Crystal record: PbLaAl2O6 (R32)

This crystal was modelled from SrLaFe2O6 (R32) by replacing Sr by Pb, then replacing Fe by Al.

PBEsol: plane-wave DFT (our DFT code), gave the structure
PET-OMat-S: machine-learned potential, relaxed for itself

Computing times, on virtual CPUs of a shared Intel Xeon (Granite Rapids) server
Method | k-points | One run
PBEsol (our DFT code) | 8×8×8 | 72 s on 1 CPU
SCAN (VASP) | 8×8×8 | not given
PET-OMat-S | n/a | under 1 s on 1 CPU
One run is the wall time to compute the 10-atom cell from scratch, at fixed geometry with those k-points, plus any analysis of its bands, orbitals and charges, which differs between methods.

The density of states is a broadened average over interpolated bands, and can be 20% or more from the value at the Fermi level itself.

The crystal is trigonal (R32). Its primitive cell in extended XYZ format, in Å:
10
Lattice="2.6767 1.5454 4.3411 -2.6767 1.5454 4.3411 0 -3.0908 4.3411" pbc="T T T"
O -0.318 1.545 4.341
O 1.497 -0.498 4.341
O -1.18 -1.048 4.341
O 1.207 2.09 6.512
O 1.207 -2.09 6.512
O -2.414 0 6.512
Al 0 0 3.237
Al 0 0 9.786
Pb 0 0 0
La 0 0 6.512

At 0 K, PET-OMat-S finds a vibration that is very soft or unstable.

Property | PBEsol | PET-OMat-S
Formation energy (eV/atom) | −2.663 | n/a
Volume per atom (Å³) | 10.77 | 11.15
Density of states at E_F (states/eV per atom) | 0.24 | n/a

It has no band gap in PBEsol, and the states at the Fermi level are mainly O p and Pb s.